Relaxed structures: In2Ga2AlSb5

Biaxial strain was applied to In2Ga2AlSb5 in the (0001) plane. Positive strain is tensile. Indices refer to the conventional cell of the ordered crystal (R3m). The atoms and the rest of the lattice relaxed, so that the only stress is the imposed one.

In2Ga2AlSb5 (R3m), relaxed in PBE:
{"group": "R3m", "cell": {"a": 4.519, "c": 55.343}, "sites": [["Al", "3a", 0, 0, 0.6002], ["Ga", "3a", 0, 0, 0.2028], ["Ga", "3a", 0, 0, 0.9975], ["In", "3a", 0, 0, 0.3976], ["In", "3a", 0, 0, 0.8018], ["Sb", "3a", 0, 0, 0.1542], ["Sb", "3a", 0, 0, 0.3459], ["Sb", "3a", 0, 0, 0.5513], ["Sb", "3a", 0, 0, 0.7502], ["Sb", "3a", 0, 0, 0.9486]]}

In2Ga2AlSb5 (R3m), -0.75% biaxial strain in the (0001) plane, relaxed in PBE:
{"group": "R3m", "cell": {"a": 4.485, "c": 55.562}, "sites": [["Al", "3a", 0, 0, 0.6], ["Ga", "3a", 0, 0, 0.2027], ["Ga", "3a", 0, 0, 0.9973], ["In", "3a", 0, 0, 0.3975], ["In", "3a", 0, 0, 0.8016], ["Sb", "3a", 0, 0, 0.1543], ["Sb", "3a", 0, 0, 0.346], ["Sb", "3a", 0, 0, 0.5514], ["Sb", "3a", 0, 0, 0.7503], ["Sb", "3a", 0, 0, 0.9487]]}

In2Ga2AlSb5 (R3m), -0.75% biaxial strain in the (0001) plane, relaxed in r2SCAN:
{"group": "R3m", "cell": {"a": 4.431, "c": 54.968}, "sites": [["Al", "3a", 0, 0, 0.6], ["Ga", "3a", 0, 0, 0.2025], ["Ga", "3a", 0, 0, 0.9974], ["In", "3a", 0, 0, 0.3976], ["In", "3a", 0, 0, 0.8016], ["Sb", "3a", 0, 0, 0.1543], ["Sb", "3a", 0, 0, 0.3461], ["Sb", "3a", 0, 0, 0.5513], ["Sb", "3a", 0, 0, 0.7504], ["Sb", "3a", 0, 0, 0.9488]]}

In2Ga2AlSb5 (R3m), +0.75% biaxial strain in the (0001) plane, relaxed in PBE:
{"group": "R3m", "cell": {"a": 4.553, "c": 55.125}, "sites": [["Al", "3a", 0, 0, 0.6003], ["Ga", "3a", 0, 0, 0.2029], ["Ga", "3a", 0, 0, 0.9976], ["In", "3a", 0, 0, 0.3977], ["In", "3a", 0, 0, 0.8019], ["Sb", "3a", 0, 0, 0.1541], ["Sb", "3a", 0, 0, 0.3458], ["Sb", "3a", 0, 0, 0.5513], ["Sb", "3a", 0, 0, 0.7501], ["Sb", "3a", 0, 0, 0.9485]]}

In2Ga2AlSb5 (R3m), +0.75% biaxial strain in the (0001) plane, relaxed in r2SCAN:
{"group": "R3m", "cell": {"a": 4.498, "c": 54.544}, "sites": [["Al", "3a", 0, 0, 0.3998], ["Ga", "3a", 0, 0, 0.0024], ["Ga", "3a", 0, 0, 0.7974], ["In", "3a", 0, 0, 0.1981], ["In", "3a", 0, 0, 0.602], ["Sb", "3a", 0, 0, 0.0514], ["Sb", "3a", 0, 0, 0.2499], ["Sb", "3a", 0, 0, 0.449], ["Sb", "3a", 0, 0, 0.654], ["Sb", "3a", 0, 0, 0.846]]}

In2Ga2AlSb5 (R3m), +1.5% biaxial strain in the (0001) plane, relaxed in PBE:
{"group": "R3m", "cell": {"a": 4.587, "c": 54.904}, "sites": [["Al", "3a", 0, 0, 0.3996], ["Ga", "3a", 0, 0, 0.0023], ["Ga", "3a", 0, 0, 0.797], ["In", "3a", 0, 0, 0.198], ["In", "3a", 0, 0, 0.6021], ["Sb", "3a", 0, 0, 0.0516], ["Sb", "3a", 0, 0, 0.2501], ["Sb", "3a", 0, 0, 0.4488], ["Sb", "3a", 0, 0, 0.6543], ["Sb", "3a", 0, 0, 0.8461]]}

In2Ga2AlSb5 (R3m), +1.5% biaxial strain in the (0001) plane, relaxed in r2SCAN:
{"group": "R3m", "cell": {"a": 4.532, "c": 54.329}, "sites": [["Al", "3a", 0, 0, 0.6002], ["Ga", "3a", 0, 0, 0.2027], ["Ga", "3a", 0, 0, 0.9977], ["In", "3a", 0, 0, 0.3982], ["In", "3a", 0, 0, 0.802], ["Sb", "3a", 0, 0, 0.1538], ["Sb", "3a", 0, 0, 0.346], ["Sb", "3a", 0, 0, 0.5509], ["Sb", "3a", 0, 0, 0.75], ["Sb", "3a", 0, 0, 0.9485]]}

In2Ga2AlSb5 (R3m), +1.5% biaxial strain in the (0001) plane, other dimensions held, relaxed in PBE:
{"group": "R3m", "cell": {"a": 4.587, "c": 55.34}, "sites": [["Al", "3a", 0, 0, 0.3997], ["Ga", "3a", 0, 0, 0.0024], ["Ga", "3a", 0, 0, 0.7971], ["In", "3a", 0, 0, 0.1981], ["In", "3a", 0, 0, 0.6022], ["Sb", "3a", 0, 0, 0.0515], ["Sb", "3a", 0, 0, 0.25], ["Sb", "3a", 0, 0, 0.4488], ["Sb", "3a", 0, 0, 0.6542], ["Sb", "3a", 0, 0, 0.846]]}

In2Ga2AlSb5 (R3m), +1.5% biaxial strain in the (0001) plane, other dimensions held, relaxed in r2SCAN:
{"group": "R3m", "cell": {"a": 4.532, "c": 54.756}, "sites": [["Al", "3a", 0, 0, 0.6002], ["Ga", "3a", 0, 0, 0.2026], ["Ga", "3a", 0, 0, 0.9976], ["In", "3a", 0, 0, 0.3981], ["In", "3a", 0, 0, 0.802], ["Sb", "3a", 0, 0, 0.1539], ["Sb", "3a", 0, 0, 0.3461], ["Sb", "3a", 0, 0, 0.551], ["Sb", "3a", 0, 0, 0.7501], ["Sb", "3a", 0, 0, 0.9486]]}
